Relaxed structures: CsRbAgSb

In CsRbAgSb, one Rb atom in 8 was replaced by K, Ba or Ra. All runs used one cell of 32 atoms, in which the atoms and the lattice relaxed.

CsRbAgSb (P21/m), relaxed in r2SCAN:
{"group": "P2_1/m", "cell": {"a": 6.76, "b": 6.645, "c": 7.467, "beta": 106.54}, "sites": [["Ag", "2a", 0, 0, 0], ["Cs", "2e", 0.4585, 0.25, 0.8277], ["Rb", "2e", 0.1913, 0.75, 0.4962], ["Sb", "2e", 0.228, 0.25, 0.2632]]}

CsRbAgSb (P21/m), relaxed in HSE06:
{"group": "P2_1/m", "cell": {"a": 6.798, "b": 6.696, "c": 7.493, "beta": 106.47}, "sites": [["Ag", "2a", 0, 0, 0], ["Cs", "2e", 0.4576, 0.25, 0.8268], ["Rb", "2e", 0.1922, 0.75, 0.4973], ["Sb", "2e", 0.2282, 0.25, 0.2617]]}

K substituting for Rb in CsRbAgSb (P21/m), 1 in 8, relaxed in r2SCAN:
32
Lattice="-4.5893 6.6237 -7.1772 4.5893 6.6237 7.1772 8.7587 0 -7.3131" pbc="T T T"
Rb 4.464 8.283 -10.951
Sb 1.158 8.272 -9.17
Cs 5.488 4.968 -8.501
Ag 2.092 3.321 -7.26
Ag 2.092 6.615 -7.26
Ag 8.76 9.98 -7.309
Ag 8.76 13.203 -7.309
Ag 2.069 9.922 -7.247
Cs 5.358 1.646 -6.047
Cs -1.252 8.295 -5.967
Cs 5.358 8.29 -6.047
Sb 9.717 4.968 -5.453
Sb 9.73 11.591 -5.379
Sb 3.026 4.968 -5.342
Rb 9.053 8.276 -3.774
Rb 2.354 1.652 -3.664
Rb 6.402 4.968 -3.651
Rb 2.354 8.284 -3.664
Rb 6.383 11.591 -3.646
Rb -0.266 4.968 -3.529
Sb 5.747 8.288 -1.992
Sb -0.953 8.335 -1.903
Cs 3.413 4.968 -1.262
Cs 10.002 4.968 -1.344
Cs 3.359 11.591 -1.268
Ag 6.659 6.637 -0.069
Ag 0.03 3.248 -0.005
Ag 0.03 6.687 -0.005
Cs 3.337 8.264 1.21
Sb 7.511 4.968 1.865
K 4.267 4.968 3.658
Sb 3.636 8.224 5.274

K substituting for Rb in CsRbAgSb (P21/m), 1 in 8, relaxed in PBEsol:
32
Lattice="-4.6273 6.5077 -6.994 4.6273 6.5077 6.994 8.7055 0 -7.046" pbc="T T T"
Sb 5.096 4.881 -12.166
Rb 4.331 8.135 -10.559
Sb 1.03 8.132 -8.887
Cs 5.467 4.881 -8.237
Ag 2.044 3.255 -7.026
Ag 2.044 6.507 -7.026
Cs 5.286 1.62 -5.83
Cs -1.363 8.14 -5.799
Cs 5.286 8.142 -5.83
Sb 3.06 4.881 -5.167
Sb 9.732 4.881 -5.204
Rb 8.958 8.134 -3.564
Rb 2.282 1.625 -3.528
Rb -0.24 4.881 -3.485
Rb 6.424 4.881 -3.517
Rb 2.282 8.137 -3.528
Rb 6.409 11.389 -3.515
Sb 5.658 8.138 -1.893
Sb -1.011 8.163 -1.865
Cs 3.424 4.881 -1.217
Cs 10.067 4.881 -1.241
Cs 3.407 11.389 -1.212
Ag 0.023 3.229 -0.01
Ag 6.656 3.25 -0.026
Ag 0.023 6.533 -0.01
Ag 6.656 6.511 -0.026
Ag 0.003 9.781 -0.002
Ag 0.003 12.996 -0.002
Cs 3.264 8.13 1.195
Sb 7.594 4.881 1.867
K 4.367 4.881 3.538
Sb 3.616 8.106 5.129

K substituting for Rb in CsRbAgSb (P21/m), 1 in 8, relaxed in HSE06:
32
Lattice="-4.7148 6.6799 -7.1405 4.7148 6.6799 7.1405 8.877 0 -7.1982" pbc="T T T"
Rb 4.431 8.35 -10.772
Sb 1.072 8.348 -9.05
Cs 5.575 5.01 -8.43
Ag 2.087 6.681 -7.176
Cs 5.392 1.664 -5.94
Cs -1.395 8.357 -5.91
Cs 5.392 8.356 -5.94
Sb 3.103 5.01 -5.307
Sb 9.909 5.01 -5.337
Sb 9.888 11.69 -5.312
Rb 2.34 1.667 -3.602
Rb -0.256 5.01 -3.574
Rb 6.539 5.01 -3.597
Rb 9.146 8.349 -3.632
Rb 2.34 8.353 -3.602
Rb 6.52 11.69 -3.593
Sb -1.009 1.647 -1.878
Sb -1.009 8.373 -1.878
Sb 5.787 8.352 -1.909
Cs 3.487 5.01 -1.259
Cs 10.275 5.01 -1.281
Cs 3.474 11.69 -1.252
Ag 0.021 3.326 -0.011
Ag 6.782 3.338 -0.028
Ag 0.021 6.694 -0.011
Ag 6.782 6.682 -0.028
Ag 0.004 10.033 -0.001
Ag 6.802 10.019 -0.035
Ag 0.004 13.347 -0.001
Cs 3.32 8.343 1.231
Sb 7.729 5.01 1.876
K 4.44 5.01 3.604

Ba substituting for Rb in CsRbAgSb (P21/m), 1 in 8, relaxed in r2SCAN:
32
Lattice="-4.5461 6.6131 -7.2158 4.5461 6.6131 7.2158 8.7225 0 -7.3824" pbc="T T T"
Sb 5.149 4.96 -12.629
Rb 4.478 8.261 -11.077
Sb 1.236 8.298 -9.239
Cs 5.5 4.96 -8.568
Ag 2.15 6.645 -7.316
Ag 2.006 9.886 -7.204
Cs 5.397 1.624 -6.103
Cs 5.397 8.296 -6.103
Cs -1.2 8.189 -6.039
Sb 9.686 4.96 -5.632
Sb 3.03 4.96 -5.408
Rb 9.024 8.272 -3.861
Rb 6.386 4.96 -3.764
Rb 2.399 1.716 -3.667
Rb 2.399 8.204 -3.667
Rb 6.369 11.573 -3.663
Rb -0.236 4.96 -3.508
Sb 5.782 8.234 -2.023
Sb -0.942 8.413 -1.976
Cs 3.423 4.96 -1.311
Cs 9.656 4.96 -1.292
Cs 3.395 11.573 -1.243
Ag 6.696 9.888 -0.101
Ag -0.033 10.081 -0.052
Ag -0.033 13.065 -0.052
Ag 0.078 3.068 -0.002
Ag 6.552 6.646 0.012
Ag 0.078 6.851 -0.002
Cs 3.347 8.344 1.177
Sb 7.264 4.96 2.002
Ba 4.081 4.96 3.719
Sb 3.604 8.12 5.24

Ba substituting for Rb in CsRbAgSb (P21/m), 1 in 8, relaxed in PBEsol:
32
Lattice="-4.543 6.5134 -7.0571 4.543 6.5134 7.0571 8.6377 0 -7.1705" pbc="T T T"
Sb 5.114 4.885 -12.31
Rb 4.381 8.141 -10.76
Sb 1.144 8.166 -9.02
Cs 5.457 4.885 -8.358
Ag 8.599 9.923 -7.223
Ag 8.599 12.874 -7.223
Ag 2.108 6.534 -7.137
Ag 1.963 9.75 -7.033
Cs 5.307 1.619 -5.928
Cs -1.253 8.088 -5.912
Cs 5.307 8.151 -5.928
Sb 9.661 4.885 -5.417
Sb 3.055 4.885 -5.263
Rb 8.924 8.143 -3.703
Rb 2.332 1.69 -3.557
Rb 6.376 4.885 -3.645
Rb 2.332 8.081 -3.557
Rb 6.345 11.398 -3.567
Rb -0.202 4.885 -3.483
Sb 5.687 8.117 -1.963
Sb -0.978 8.261 -1.924
Cs 3.416 4.885 -1.271
Cs 9.622 4.885 -1.182
Cs 3.384 11.398 -1.211
Ag 6.651 9.75 -0.08
Ag 0.07 3.088 -0.016
Ag 6.506 6.533 0.024
Ag 0.07 6.682 -0.016
Cs 3.29 8.195 1.145
Sb 7.267 4.885 1.995
Ba 4.101 4.885 3.66
Sb 3.565 8.023 5.133

Ba substituting for Rb in CsRbAgSb (P21/m), 1 in 8, relaxed in HSE06:
32
Lattice="-4.5915 6.6498 -7.2094 4.5915 6.6498 7.2094 8.7759 0 -7.3547" pbc="T T T"
Sb 5.163 4.987 -12.594
Rb 4.472 8.307 -11.014
Sb 1.195 8.335 -9.207
Cs 5.521 4.987 -8.556
Ag 2.141 6.671 -7.297
Ag 2.006 9.951 -7.198
Cs 5.411 1.629 -6.075
Cs 5.411 8.345 -6.075
Cs -1.25 8.227 -6.022
Sb 9.786 4.987 -5.585
Sb 3.073 4.987 -5.4
Rb 9.063 8.317 -3.805
Rb 2.409 1.725 -3.66
Rb 6.434 4.987 -3.731
Rb 2.409 8.25 -3.66
Rb 6.409 11.637 -3.647
Rb -0.24 4.987 -3.548
Sb 5.786 8.289 -1.998
Sb -0.947 8.454 -1.968
Cs 3.434 4.987 -1.315
Cs 9.809 4.987 -1.277
Cs 3.416 11.637 -1.246
Ag 6.733 9.953 -0.088
Ag 0.076 3.142 -0.025
Ag 6.597 6.673 0.011
Ag 0.076 6.833 -0.025
Ag -0.015 10.109 -0.035
Ag -0.015 13.165 -0.035
Cs 3.341 8.397 1.187
Sb 7.356 4.987 1.995
Ba 4.155 4.987 3.686
Sb 3.645 8.17 5.241

Ra substituting for Rb in CsRbAgSb (P21/m), 1 in 8, spin-polarized, relaxed in r2SCAN:
32
Lattice="-4.5839 6.6394 -7.2151 4.5839 6.6394 7.2151 8.7552 0 -7.3561" pbc="T T T"
Rb 4.468 8.293 -11.039
Sb 1.212 8.349 -9.2
Cs 5.484 4.98 -8.569
Ag 2.147 6.703 -7.279
Ag 2.011 9.936 -7.17
Cs 5.423 1.636 -6.076
Cs -1.279 8.221 -6.064
Cs 5.423 8.323 -6.076
Sb 9.734 4.98 -5.558
Sb 3.038 4.98 -5.409
Sb 9.714 11.619 -5.414
Rb 9.052 8.306 -3.824
Rb 2.41 1.734 -3.664
Rb 6.406 4.98 -3.742
Rb 2.41 8.225 -3.664
Rb -0.254 4.98 -3.559
Rb 6.412 11.619 -3.618
Sb 5.796 8.25 -1.985
Sb -0.945 8.392 -1.951
Cs 3.428 4.98 -1.308
Cs 9.716 4.98 -1.273
Cs 3.459 11.619 -1.222
Ag 6.731 9.896 -0.064
Ag -0.041 10.112 -0.069
Ag -0.041 13.126 -0.069
Ag 0.048 3.202 -0.031
Ag 6.595 6.662 0.045
Ag 0.048 6.757 -0.031
Cs 3.305 8.378 1.151
Sb 7.424 4.98 2.001
Ra 4.183 4.98 3.693
Sb 3.639 8.207 5.264

Ra substituting for Rb in CsRbAgSb (P21/m), 1 in 8, spin-polarized, relaxed in PBEsol:
32
Lattice="-4.5786 6.5224 -7.0489 4.5786 6.5224 7.0489 8.6689 0 -7.1382" pbc="T T T"
Sb 5.098 4.892 -12.287
Rb 4.365 8.15 -10.711
Sb 1.115 8.186 -8.972
Cs 5.451 4.892 -8.344
Ag 2.099 6.557 -7.097
Ag 1.975 9.775 -7.003
Cs 5.33 1.625 -5.899
Cs -1.321 8.091 -5.911
Cs 5.33 8.159 -5.899
Sb 9.69 4.892 -5.349
Sb 3.065 4.892 -5.246
Rb 8.943 8.156 -3.662
Rb 6.392 4.892 -3.61
Rb 2.341 1.695 -3.55
Rb -0.22 4.892 -3.509
Rb 2.341 8.088 -3.55
Rb 6.386 11.414 -3.532
Sb 5.693 8.12 -1.923
Sb -0.984 8.23 -1.91
Cs 3.413 4.892 -1.261
Cs 9.715 4.892 -1.183
Cs 3.429 11.414 -1.2
Ag -0.038 9.922 -0.063
Ag -0.038 12.907 -0.063
Ag 0.042 3.171 -0.03
Ag 6.553 6.531 0.046
Ag 0.042 6.613 -0.03
Ag 6.678 9.749 -0.048
Cs 3.257 8.215 1.138
Sb 7.432 4.892 1.98
Ra 4.199 4.892 3.607
Sb 3.594 8.076 5.139

Ra substituting for Rb in CsRbAgSb (P21/m), 1 in 8, spin-polarized, relaxed in HSE06:
32
Lattice="-4.624 6.6737 -7.2029 4.624 6.6737 7.2029 8.8051 0 -7.3267" pbc="T T T"
Rb 4.466 8.333 -10.974
Sb 1.173 8.377 -9.17
Cs 5.517 5.005 -8.553
Ag 2.141 6.713 -7.268
Ag 2.011 9.994 -7.168
Cs 5.433 1.646 -6.046
Cs -1.312 8.257 -6.034
Cs 5.433 8.365 -6.046
Sb 9.824 5.005 -5.518
Sb 3.088 5.005 -5.395
Sb 9.784 11.679 -5.382
Rb 9.09 8.351 -3.771
Rb 2.414 1.745 -3.65
Rb 6.459 5.005 -3.712
Rb 2.414 8.266 -3.65
Rb -0.249 5.005 -3.584
Rb 6.451 11.679 -3.62
Sb 5.797 8.307 -1.967
Sb -0.958 8.431 -1.944
Cs 3.444 5.005 -1.313
Cs 9.85 5.005 -1.248
Cs 3.469 11.679 -1.232
Ag 6.765 9.971 -0.065
Ag 0.055 3.243 -0.041
Ag 6.635 6.69 0.034
Ag 0.055 6.768 -0.041
Ag -0.026 10.136 -0.046
Ag -0.026 13.222 -0.046
Cs 3.312 8.427 1.168
Sb 7.494 5.005 1.987
Ra 4.228 5.005 3.671
Sb 3.666 8.253 5.258
